Trigonal SrPt4Ga2Al from first principles

The starting structure is a calculated one from the Alexandria database (agm004790402).

Our DFT code relaxed the cell in r2SCAN, with our DFT code's soft PAW datasets, plane waves to 500 eV, Gaussian smearing of 0.1 eV. A copy was also relaxed with PBEsol (our DFT code), the machine-learned potential PET-OMAD-S and the hybrid HSE06 (our DFT code).

Computing times, on virtual CPUs of a shared AMD EPYC server
Method | k-points | One run
r2SCAN (our DFT code) | 10×10×10 | 72 s on 2 CPUs
r2SCAN (GPAW) | 10×10×10 | not given
PBEsol (our DFT code) | 10×10×10 | 64 s on 1 CPU
r2SCAN+SOC (our DFT code) | 10×10×10 | 1.7 min on 4 CPUs
HSE06 (our DFT code) | 10×10×10 | 51 s on 16 CPUs
HSE12s (our DFT code) | 10×10×10 | 54 s on 16 CPUs
PET-OMAD-S | n/a | under 1 s on 1 CPU
One run is the wall time to compute the 8-atom cell from scratch, at fixed geometry with those k-points, plus any analysis of its bands, orbitals and charges, which differs between methods.

HSE06 tends to make a metal's bands too wide and its moments too large, so a GGA is often nearer to measurement. The density of states is a broadened average over interpolated bands, and can be 20% or more from the value at the Fermi level itself.

The crystal is trigonal (R-3m). Its primitive cell in extended XYZ format, in Å:
8
Lattice="4.2847 0 0 -2.1423 -3.7106 0 0 2.4737 -9.162" pbc="T T T"
Al 2.142 1.237 -4.581
Ga 2.142 -1.237 -2.473
Ga 0 0 -6.689
Sr 0 0 0
Pt 2.142 -1.237 -5.351
Pt 0 0 -3.811
Pt 2.142 1.237 -7.017
Pt 0 -2.474 -2.145

Method | Formation energy (eV/atom) | Bulk modulus (GPa) | Density of states within 0.4 eV of E_F (states/eV per atom) | Shear modulus (GPa)
r2SCAN | −0.874 | n/a | 0.35 | n/a
PBEsol | −0.798 | 108 | 0.37 | 42
PET-OMAD-S | −0.795 | 102 | n/a | 38
HSE06 | −0.948 | n/a | 0.31 | n/a

At 0 K, PBEsol finds no imaginary vibration at the zone centre.